Relaxed structures: In2Al4N5P

One point defect at a time was put into In2Al4N5P: Al vacancy (site 4 of 4); In vacancy (4-fold site). The perfect cell has 36 atoms. Its lattice was held, and the atoms relaxed.

A neutral Al vacancy (site 4 of 4) in In2Al4N5P (P3m1), 36-atom cell, relaxed in PBEsol (VASP):
35
Lattice="5.0282 -2.903 0 0 5.8061 0 0 0 16.589" pbc="T T T"
Al 3.24 -1.862 0.5
Al 1.684 0.834 0.5
N 1.656 0.929 2.348
N 3.309 3.872 2.348
N 4.994 0.948 2.509
Al 3.387 0.02 2.934
Al 4.997 2.812 2.902
Al 1.582 2.922 2.902
N 5.006 -2.888 4.791
N 3.313 -0.023 4.819
N 1.678 2.876 4.791
In 1.652 0.958 5.631
In 5.016 0.96 5.567
In 3.332 3.855 5.631
N 3.356 -1.935 7.833
N 1.679 0.971 7.833
N 0.008 3.875 7.81
Al 0.006 0.002 8.338
Al 3.361 0.005 8.329
Al 1.681 2.907 8.338
N 0.012 0.012 10.237
N 3.365 0.007 10.224
N 1.693 2.907 10.237
Al 3.364 -1.917 10.748
Al 1.698 0.968 10.748
Al 0.012 3.877 10.733
N 3.369 -1.898 12.65
N 1.717 0.963 12.65
N 0.021 3.883 12.606
In 0.019 0.008 13.437
In 1.692 2.915 13.437
In 3.402 0.029 13.513
P 4.853 2.619 15.998
P 1.342 2.893 15.998
P 3.986 0.366 16.056

A neutral In vacancy (4-fold site) in In2Al4N5P (P3m1), 36-atom cell, relaxed in PBEsol (VASP):
{"group": "P31m", "cell": {"a": 5.806, "c": 16.589}, "sites": [["Al", "1a", 0, 0, 0.0338], ["Al", "1a", 0, 0, 0.6305], ["Al", "2b", "1/3", "2/3", 0.0334], ["Al", "2b", "1/3", "2/3", 0.6454], ["Al", "3c", 0, 0.3303, 0.1827], ["Al", "3c", 0, 0.3315, 0.5045], ["In", "2b", "1/3", "2/3", 0.3444], ["In", "3c", 0, 0.3275, 0.8009], ["N", "1a", 0, 0, 0.145], ["N", "1a", 0, 0, 0.4983], ["N", "1a", 0, 0, 0.7516], ["N", "2b", "1/3", "2/3", 0.1444], ["N", "2b", "1/3", "2/3", 0.4746], ["N", "2b", "1/3", "2/3", 0.7609], ["N", "3c", 0, 0.3396, 0.2926], ["N", "3c", 0, 0.3474, 0.6193], ["P", "3c", 0, 0.3325, 0.9581]]}
